Relaxed structures: CrFeSi

Films of CrFeSi with (110) faces were cut to different thicknesses. Each has the bulk's composition, and bare surfaces. Indices refer to the conventional cell of the ordered crystal (F-43m). The in-plane lattice was held at the bulk's, and all atoms relaxed.

CrFeSi (F-43m), relaxed in PBEsol (our DFT code):
{"group": "F-43m", "cell": {"a": 5.294}, "sites": [["Cr", "4a", 0, 0, 0], ["Fe", "4c", 0.25, 0.25, 0.25], ["Si", "4b", 0, 0, 0.5]]}

CrFeSi (F-43m), relaxed in TM (VASP):
{"group": "F-43m", "cell": {"a": 5.294}, "sites": [["Cr", "4a", 0, 0, 0], ["Fe", "4c", 0.25, 0.25, 0.25], ["Si", "4b", 0, 0, 0.5]]}

The (110) surface of CrFeSi (F-43m), 5.6 Å film, spin-polarized, relaxed in r2SCAN (our DFT code) (doubtful):
9
Lattice="5.3111 0 0 0 3.7555 0 0 0 16.7433" pbc="T T F"
Fe 4.007 0 6.442
Cr 2.645 1.878 6.451
Si 5.302 1.878 6.477
Si 2.674 0 8.372
Cr 5.3 0 8.372
Fe 1.312 1.878 8.372
Fe 4.007 0 10.301
Cr 2.645 1.878 10.292
Si 5.302 1.878 10.266

The (110) surface of CrFeSi (F-43m), 5.6 Å film, spin-polarized, relaxed in PBEsol (our DFT code):
9
Lattice="5.2938 0 0 0 3.7433 0 0 0 16.7433" pbc="T T F"
Fe 3.966 0 6.545
Si 5.27 1.872 6.528
Cr 2.691 1.872 6.573
Si 2.646 0 8.372
Cr 5.265 0 8.372
Fe 1.323 1.872 8.372
Fe 3.966 0 10.199
Cr 2.691 1.872 10.171
Si 5.27 1.872 10.215

The (110) surface of CrFeSi (F-43m), 5.6 Å film, spin-polarized, relaxed in TM (VASP) (doubtful):
9
Lattice="5.2938 0 0 0 3.7433 0 0 0 16.7433" pbc="T T F"
Fe 3.982 0 6.531
Si 5.262 1.872 6.53
Cr 2.673 1.872 6.566
Si 2.665 0 8.372
Cr 5.266 0 8.372
Fe 1.321 1.872 8.372
Fe 3.982 0 10.212
Cr 2.673 1.872 10.177
Si 5.262 1.872 10.213

The (110) surface of CrFeSi (F-43m), 9.4 Å film, relaxed in r2SCAN (our DFT code):
15
Lattice="5.3111 0 0 0 3.7555 0 0 0 20.4866" pbc="T T F"
Si 5.308 1.878 6.5
Fe 3.946 0 6.551
Cr 2.631 1.878 6.573
Cr 5.304 0 8.318
Si 2.669 0 8.389
Fe 1.36 1.878 8.357
Fe 3.996 0 10.243
Si 0.022 1.878 10.243
Cr 2.675 1.878 10.243
Si 2.669 0 12.098
Fe 1.36 1.878 12.13
Cr 5.304 0 12.169
Fe 3.946 0 13.936
Cr 2.631 1.878 13.914
Si 5.308 1.878 13.987

The (110) surface of CrFeSi (F-43m), 9.4 Å film, relaxed in PBEsol (our DFT code):
15
Lattice="5.2938 0 0 0 3.7433 0 0 0 20.4866" pbc="T T F"
Si 5.244 1.872 6.543
Fe 3.919 0 6.557
Cr 2.644 1.872 6.581
Cr 0.011 0 8.329
Si 2.659 0 8.403
Fe 1.354 1.872 8.355
Fe 3.995 0 10.243
Si 0.037 1.872 10.243
Cr 2.683 1.872 10.243
Si 2.659 0 12.083
Fe 1.354 1.872 12.132
Cr 0.011 0 12.157
Fe 3.919 0 13.929
Cr 2.644 1.872 13.905
Si 5.244 1.872 13.943

The (110) surface of CrFeSi (F-43m), 9.4 Å film, relaxed in TM (VASP):
15
Lattice="5.2938 0 0 0 3.7433 0 0 0 20.4866" pbc="T T F"
Fe 3.925 0 6.545
Si 5.276 1.872 6.52
Cr 2.628 1.872 6.584
Cr 0 0 8.325
Si 2.663 0 8.397
Fe 1.354 1.872 8.364
Fe 3.99 0 10.243
Si 0.027 1.872 10.243
Cr 2.675 1.872 10.243
Si 2.663 0 12.09
Fe 1.354 1.872 12.123
Cr 0 0 12.162
Fe 3.925 0 13.941
Cr 2.628 1.872 13.903
Si 5.276 1.872 13.967

The (110) surface of CrFeSi (F-43m), 13.1 Å film, relaxed in r2SCAN (our DFT code):
21
Lattice="5.3111 0 0 0 3.7555 0 0 0 24.2299" pbc="T T F"
Fe 3.927 0 6.537
Si 5.263 1.878 6.524
Cr 2.632 1.878 6.561
Cr 0.006 0 8.311
Fe 1.354 1.878 8.341
Si 2.668 0 8.39
Fe 3.998 0 10.246
Si 0.019 1.878 10.231
Cr 2.674 1.878 10.252
Cr 0.02 0 12.115
Si 2.673 0 12.115
Fe 1.352 1.878 12.115
Fe 3.998 0 13.984
Si 0.019 1.878 13.999
Cr 2.674 1.878 13.978
Si 2.668 0 15.84
Cr 0.006 0 15.919
Fe 1.354 1.878 15.889
Fe 3.927 0 17.693
Cr 2.632 1.878 17.669
Si 5.263 1.878 17.706

The (110) surface of CrFeSi (F-43m), 13.1 Å film, relaxed in PBEsol (our DFT code):
21
Lattice="5.2938 0 0 0 3.7433 0 0 0 24.2299" pbc="T T F"
Si 5.227 1.872 6.55
Fe 3.905 0 6.557
Cr 2.635 1.872 6.581
Cr 0.006 0 8.325
Fe 1.346 1.872 8.348
Si 2.653 0 8.41
Si 0.028 1.872 10.235
Fe 3.991 0 10.252
Cr 2.672 1.872 10.258
Cr 0.022 0 12.115
Si 2.666 0 12.115
Fe 1.352 1.872 12.115
Fe 3.991 0 13.978
Si 0.028 1.872 13.995
Cr 2.672 1.872 13.972
Si 2.653 0 15.82
Cr 0.006 0 15.905
Fe 1.346 1.872 15.882
Cr 2.635 1.872 17.649
Fe 3.905 0 17.673
Si 5.227 1.872 17.68

The (110) surface of CrFeSi (F-43m), 13.1 Å film, relaxed in TM (VASP):
21
Lattice="5.2938 0 0 0 3.7433 0 0 0 24.2299" pbc="T T F"
Fe 3.907 0 6.539
Si 5.242 1.872 6.541
Cr 2.617 1.872 6.583
Cr 0.005 0 8.324
Si 2.661 0 8.404
Fe 1.349 1.872 8.356
Si 0.023 1.872 10.237
Fe 3.989 0 10.251
Cr 2.669 1.872 10.258
Cr 0.022 0 12.115
Si 2.666 0 12.115
Fe 1.351 1.872 12.115
Fe 3.989 0 13.979
Si 0.023 1.872 13.993
Cr 2.669 1.872 13.972
Si 2.661 0 15.826
Cr 0.005 0 15.906
Fe 1.349 1.872 15.874
Cr 2.617 1.872 17.647
Fe 3.907 0 17.691
Si 5.242 1.872 17.689

The (110) surface of CrFeSi (F-43m), 16.8 Å film, relaxed in r2SCAN (our DFT code):
27
Lattice="5.3111 0 0 0 3.7555 0 0 0 27.9733" pbc="T T F"
Fe 3.921 0 6.528
Si 5.255 1.878 6.52
Cr 2.624 1.878 6.555
Cr 0.002 0 8.305
Fe 1.349 1.878 8.333
Si 2.663 0 8.385
Fe 3.994 0 10.241
Si 0.014 1.878 10.222
Cr 2.671 1.878 10.248
Cr 0.018 0 12.104
Si 2.671 0 12.115
Fe 1.348 1.878 12.101
Fe 3.999 0 13.987
Si 0.019 1.878 13.987
Cr 2.671 1.878 13.987
Cr 0.018 0 15.869
Si 2.671 0 15.858
Fe 1.348 1.878 15.872
Fe 3.994 0 17.732
Cr 2.671 1.878 17.725
Si 0.014 1.878 17.751
Si 2.663 0 19.588
Fe 1.349 1.878 19.64
Cr 0.002 0 19.668
Fe 3.921 0 21.445
Cr 2.624 1.878 21.418
Si 5.255 1.878 21.453

The (110) surface of CrFeSi (F-43m), 16.8 Å film, relaxed in PBEsol (our DFT code):
27
Lattice="5.2938 0 0 0 3.7433 0 0 0 27.9733" pbc="T T F"
Fe 3.899 0 6.555
Cr 2.628 1.872 6.581
Si 5.219 1.872 6.551
Cr 0.001 0 8.325
Fe 1.34 1.872 8.347
Si 2.647 0 8.41
Si 0.02 1.872 10.233
Fe 3.986 0 10.253
Cr 2.667 1.872 10.26
Cr 0.02 0 12.111
Si 2.665 0 12.121
Fe 1.346 1.872 12.107
Fe 3.99 0 13.987
Si 0.025 1.872 13.987
Cr 2.666 1.872 13.987
Cr 0.02 0 15.863
Si 2.665 0 15.852
Fe 1.346 1.872 15.866
Fe 3.986 0 17.72
Si 0.02 1.872 17.74
Cr 2.667 1.872 17.713
Cr 0.001 0 19.648
Si 2.647 0 19.563
Fe 1.34 1.872 19.626
Fe 3.899 0 21.418
Cr 2.628 1.872 21.392
Si 5.219 1.872 21.422

The (110) surface of CrFeSi (F-43m), 16.8 Å film, relaxed in TM (VASP):
27
Lattice="5.2938 0 0 0 3.7433 0 0 0 27.9733" pbc="T T F"
Fe 3.901 0 6.535
Si 5.236 1.872 6.538
Cr 2.61 1.872 6.58
Cr 0 0 8.322
Si 2.656 0 8.402
Fe 1.343 1.872 8.352
Si 0.017 1.872 10.232
Fe 3.984 0 10.25
Cr 2.665 1.872 10.259
Cr 0.019 0 12.11
Si 2.664 0 12.12
Fe 1.345 1.872 12.106
Fe 3.988 0 13.987
Si 0.022 1.872 13.987
Cr 2.664 1.872 13.987
Cr 0.019 0 15.863
Si 2.664 0 15.853
Fe 1.345 1.872 15.867
Fe 3.984 0 17.723
Si 0.017 1.872 17.741
Cr 2.665 1.872 17.715
Si 2.656 0 19.571
Fe 1.343 1.872 19.621
Cr 0 0 19.651
Fe 3.901 0 21.438
Cr 2.61 1.872 21.393
Si 5.236 1.872 21.435
